Monoclinic InGa3Se4 from first principles

This crystal was derived from InSe (R3m) by replacing 75% of the In by Ga in an ordered pattern.

Structure relaxed by PBE+D3(BJ) in the program VASP. Also run on that structure: the hybrid HSE06+D3(BJ) (VASP) and LDA (GPAW). Relaxed separately: the machine-learned potential PET-OMat-S+D3(BJ).

Computing times, on virtual CPUs of a shared server
Method | k-points | One run
PBE+D3(BJ) (VASP) | 6×4×3 | not given
LDA (GPAW) | 6×4×3 | 2.5 min on 2 CPUs
HSE06+D3(BJ) (VASP) | 4×2×2 | not given
PET-OMat-S+D3(BJ) | n/a | under 1 s on 1 CPU
One run is the wall time to compute the 8-atom cell from scratch, at fixed geometry with those k-points, plus any analysis of its bands, orbitals and charges, which differs between methods.

The crystal is monoclinic (Pm). Its primitive cell in fractional coordinates:
a, b, c = 3.836, 6.651, 8.328 Å; α, β, γ = 105.74°, 90°, 90°
Se 0.5 0.8925 0.135
Se 0 0.3724 0.1532
Se 0 0.1653 0.5203
Se 0.5 0.6826 0.5332
Ga 0 0.8966 0.6817
Ga 0.5 0.3828 0.6582
Ga 0 0.0032 0.9902
In 0.5 0.4892 0.982

Property | Method and value
Band gap (eV) | PBE+D3(BJ) gives 0.54, HSE06+D3(BJ) gives 1.39, LDA gives 0.34
Formation energy (eV/atom) | PBE+D3(BJ) gives −0.522, PET-OMat-S+D3(BJ) gives −0.526
Volume per atom (Å³) | PBE+D3(BJ) gives 25.56, PET-OMat-S+D3(BJ) gives 25.63
Bulk modulus (GPa) | PBE+D3(BJ) gives 30, PET-OMat-S+D3(BJ) gives 31
Harmonic-mean electron mass (m_e) | PBE+D3(BJ) gives 0.092, LDA gives 0.069
Harmonic-mean hole mass (m_e) | PBE+D3(BJ) gives 0.17, LDA gives 0.12
Shear modulus (GPa) | PBE+D3(BJ) gives 18, PET-OMat-S+D3(BJ) gives 18

In PBE+D3(BJ) the gap is direct in this ordered cell; the valence edge is mainly Se p; the conduction edge is mainly Ga s and Se s.

At 0 K, PBE+D3(BJ) finds no imaginary vibration at the zone centre. Its PBE+D3(BJ) energy of mixing from InSe and GaSe in the R3m structure is +15 meV/atom.